Relaxed structures from a DFT study of SnO2 (P42/mnm) with Mo on 2.08% of the Sn sites (5.7×10²⁰ cm⁻³); periodic array of neutral dopants, at the undoped r2SCAN lattice

They can include metastable forms, forms that only their symmetry keeps from distorting, and reference structures, such as a clean host or a free molecule. Many lattices were held, and may come from another functional.

A doped cell (1 Mo, 96 O and 47 Sn atoms, net moment 1.9 μB), relaxed in r2SCAN on the undoped crystal's lattice:
144
Lattice="-9.5187 9.5187 0 -9.5187 -9.5187 0 9.5187 0 9.6027" pbc="T T T"
O -8.101 -8.101 0
O -10.977 -6.209 0
O -6.224 -6.224 0
Sn -9.522 -4.757 0
Sn -4.759 -4.759 0
O -12.822 -3.303 0
O -8.062 -3.306 0
O -3.295 -3.295 0
O -15.728 -1.459 0
O -10.974 -1.455 0
O -6.212 -1.457 0
O -1.418 -1.418 0
Sn -14.275 -0.004 0
Sn -9.519 0 0
Sn -4.762 0.004 0
Mo 0 0 0
O -12.825 1.457 0
O -8.064 1.455 0
O -3.309 1.459 0
O -10.975 3.306 0
O -6.215 3.303 0
Sn -9.515 4.757 0
Sn -4.759 4.759 0
O -8.06 6.209 0
Sn -7.144 -7.144 1.602
O -8.6 -5.692 1.596
O -10.441 -3.833 1.602
O -5.683 -3.836 1.598
Sn -11.898 -2.379 1.601
Sn -7.139 -2.379 1.6
Sn -2.374 -2.375 1.602
O -13.352 -0.923 1.602
O -8.594 -0.925 1.6
O -3.827 -0.919 1.596
O -15.211 0.919 1.596
O -10.444 0.925 1.6
O -5.685 0.923 1.602
O -0.916 0.916 1.58
Sn -11.898 2.379 1.6
Sn -7.139 2.379 1.601
Sn -2.376 2.376 1.598
O -13.355 3.836 1.598
O -8.596 3.833 1.602
O -3.833 3.833 1.6
O -10.438 5.692 1.596
O -5.685 5.685 1.6
Sn -7.143 7.143 1.598
O -8.603 8.603 1.58
O -6.215 -6.215 3.199
Sn -9.518 -4.761 3.201
Sn -4.759 -4.759 3.202
O -8.061 -3.307 3.2
O -3.304 -3.304 3.199
O -10.974 -1.455 3.201
O -6.212 -1.457 3.2
O -1.455 -1.455 3.202
Sn -14.28 0 3.201
Sn -9.519 0 3.201
Sn -4.758 0 3.201
Sn 0 0 3.197
O -12.826 1.457 3.2
O -8.063 1.455 3.201
O -3.3 1.451 3.2
O 1.455 1.455 3.202
O -10.976 3.307 3.2
O -6.214 3.304 3.201
O -1.451 3.3 3.2
Sn -9.519 4.761 3.201
Sn -4.759 4.759 3.198
O -8.068 6.219 3.2
O -3.304 6.214 3.201
O -6.219 8.068 3.2
Sn -2.379 -7.139 4.802
O -3.835 -5.684 4.802
O -5.684 -3.835 4.802
O -0.925 -3.835 4.802
Sn -7.139 -2.379 4.802
Sn -2.381 -2.381 4.802
Sn 2.379 -2.379 4.801
O -8.594 -0.924 4.801
O -3.835 -0.925 4.802
O 0.924 -0.924 4.802
O -10.443 0.924 4.801
O -5.683 0.925 4.801
O -0.924 0.924 4.802
O 3.835 0.925 4.802
Sn -7.138 2.381 4.801
Sn -2.379 2.379 4.801
Sn 2.381 2.381 4.802
O -8.594 3.835 4.801
O -3.835 3.835 4.8
O 0.925 3.835 4.802
O -5.684 5.684 4.8
O -0.925 5.683 4.801
Sn -2.381 7.138 4.801
O -3.835 8.594 4.801
O -3.3 -8.068 6.403
O -6.214 -6.214 6.402
O -1.451 -6.219 6.403
Sn -4.759 -4.759 6.404
Sn 0 -4.761 6.402
O -8.068 -3.3 6.403
O -3.304 -3.304 6.402
O 1.457 -3.307 6.403
O -10.973 -1.455 6.401
O -6.219 -1.451 6.403
O -1.455 -1.455 6.401
O 3.307 -1.457 6.403
Sn -9.519 0 6.405
Sn -4.761 0 6.402
Sn 0 0 6.401
Sn 4.761 0 6.402
O -8.064 1.455 6.401
O -3.307 1.457 6.403
O 1.455 1.455 6.401
O -6.215 3.304 6.404
O -1.457 3.307 6.403
Sn -4.759 4.759 6.401
Sn 0 4.761 6.402
O -3.304 6.215 6.404
O -0.916 -8.603 8.022
Sn -2.376 -7.143 8.005
O -3.833 -5.685 8.002
O 0.919 -5.692 8.007
O -5.685 -3.833 8.002
O -0.923 -3.833 8.001
O 3.836 -3.836 8.005
Sn -7.143 -2.376 8.005
Sn -2.379 -2.379 8.002
Sn 2.379 -2.379 8.002
O -8.603 -0.916 8.022
O -3.833 -0.923 8.001
O 0.925 -0.925 8.002
O 5.692 -0.919 8.007
O -5.692 0.919 8.007
O -0.925 0.925 8.002
O 3.833 0.923 8.001
Sn -7.144 2.375 8.001
Sn -2.379 2.379 8.002
Sn 2.379 2.379 8.002
O -3.836 3.836 8.005
O 0.923 3.833 8.001
O -0.919 5.692 8.007
Sn -2.375 7.144 8.001
